Computed properties of LiSbCl2I2 (P-6m2)

This crystal was modelled from AgSbCl2I2 (P3m1; itself made from CdI2 by substitution) by replacing Ag by Na, then replacing Na by Li.

We optimised the atoms and lattice with plane-wave PBE+D3(BJ) in GPAW, keeping the symmetry.

Computing times, on virtual CPUs of a shared server
Method | k-points | One run
PBE+D3(BJ) (GPAW) | 9×9×4 | 3 min on 2 CPUs
One run is the wall time to compute the 6-atom cell from scratch, at fixed geometry with those k-points, plus any analysis of its bands, orbitals and charges, which differs between methods.

A machine-learned potential finds that this structure, once disturbed, distorts and gains at least 245 meV per atom. Spin-orbit coupling is left out of the properties listed below, though the crystal holds I. The formation energy's elemental references include the I2 molecule.

data_LiSbCl2I2
_symmetry_space_group_name_H-M 'P-6m2'
_symmetry_Int_Tables_number 187
_cell_length_a 4.568
_cell_length_b 4.568
_cell_length_c 9.922
_cell_angle_alpha 90
_cell_angle_beta 90
_cell_angle_gamma 120
loop_
_atom_site_label
_atom_site_fract_x
_atom_site_fract_y
_atom_site_fract_z
Cl1 0.6667 0.3333 0
Cl2 0.3333 0.6667 0.5
Li1 0.6667 0.3333 0.5
Sb1 0.3333 0.6667 0
I1 0 0 0.2087

Li has 3 Cl at 2.64 Å.

Property | PBE+D3(BJ)
Band gap (eV) | 1.66
Formation energy (eV/atom) | −0.860
Volume per atom (Å³) | 29.88

In PBE+D3(BJ) the gap is indirect; the valence edge is mainly Cl p and I p; the conduction edge is mainly Sb p.